Relaxed structures: GaBP2

Hydrostatic pressure was applied to GaBP2. The atoms and the lattice relaxed at each pressure.

GaBP2 (P-4m2), at 1.5 GPa, relaxed in PBEsol (VASP):
{"group": "P-4m2", "cell": {"a": 3.457, "c": 5.114}, "sites": [["B", "1a", 0, 0, 0], ["Ga", "1c", 0.5, 0.5, 0.5], ["P", "2g", 0, 0.5, 0.7911]]}

GaBP2 (P-4m2), at 1.5 GPa, relaxed in PBE (ABINIT):
{"group": "P-4m2", "cell": {"a": 3.489, "c": 5.168}, "sites": [["B", "1a", 0, 0, 0], ["Ga", "1c", 0.5, 0.5, 0.5], ["P", "2g", 0, 0.5, 0.7917]]}

GaBP2 (P-4m2), at 3 GPa, relaxed in PBEsol (VASP):
{"group": "P-4m2", "cell": {"a": 3.442, "c": 5.097}, "sites": [["B", "1a", 0, 0, 0], ["Ga", "1c", 0.5, 0.5, 0.5], ["P", "2g", 0, 0.5, 0.7913]]}

GaBP2 (P-4m2), at 3 GPa, relaxed in PBE (ABINIT):
{"group": "P-4m2", "cell": {"a": 3.473, "c": 5.15}, "sites": [["B", "1a", 0, 0, 0], ["Ga", "1c", 0.5, 0.5, 0.5], ["P", "2g", 0, 0.5, 0.792]]}

GaBP2 (P-4m2), at 4.5 GPa, relaxed in PBEsol (VASP):
{"group": "P-4m2", "cell": {"a": 3.428, "c": 5.081}, "sites": [["B", "1a", 0, 0, 0], ["Ga", "1c", 0.5, 0.5, 0.5], ["P", "2g", 0, 0.5, 0.7915]]}

GaBP2 (P-4m2), at 4.5 GPa, relaxed in PBE (ABINIT):
{"group": "P-4m2", "cell": {"a": 3.458, "c": 5.132}, "sites": [["B", "1a", 0, 0, 0], ["Ga", "1c", 0.5, 0.5, 0.5], ["P", "2g", 0, 0.5, 0.7922]]}
